Relaxed structures: Ru

Films of Ru with (110) faces were cut to different thicknesses. Each has the bulk's composition, and bare surfaces. The in-plane lattice was held at the bulk's, and all atoms relaxed.

The (110) surface of Ru (Fm-3m), 5.3 Å film, relaxed in PBEsol (Quantum ESPRESSO):
4
Lattice="2.6633 0 0 0 3.7664 0 0 0 16.9947" pbc="T T F"
Ru 1.332 1.883 6.665
Ru 0 0 7.758
Ru 1.332 1.883 9.237
Ru 0 0 10.33

The (110) surface of Ru (Fm-3m), 6.7 Å film, relaxed in PBEsol (Quantum ESPRESSO):
5
Lattice="2.6633 0 0 0 3.7664 0 0 0 18.3263" pbc="T T F"
Ru 1.332 1.883 6.642
Ru 0 0 7.778
Ru 1.332 1.883 9.163
Ru 0 0 10.548
Ru 1.332 1.883 11.684

The (110) surface of Ru (Fm-3m), 8.0 Å film, relaxed in PBEsol (Quantum ESPRESSO):
6
Lattice="2.6633 0 0 0 3.7664 0 0 0 19.6579" pbc="T T F"
Ru 1.332 1.883 6.654
Ru 0 0 7.765
Ru 1.332 1.883 9.184
Ru 0 0 10.474
Ru 1.332 1.883 11.893
Ru 0 0 13.004

The (110) surface of Ru (Fm-3m), 9.3 Å film, relaxed in PBEsol (Quantum ESPRESSO):
7
Lattice="2.6633 0 0 0 3.7664 0 0 0 20.9895" pbc="T T F"
Ru 1.332 1.883 6.633
Ru 0 0 7.786
Ru 1.332 1.883 9.157
Ru 0 0 10.495
Ru 1.332 1.883 11.832
Ru 0 0 13.204
Ru 1.332 1.883 14.356
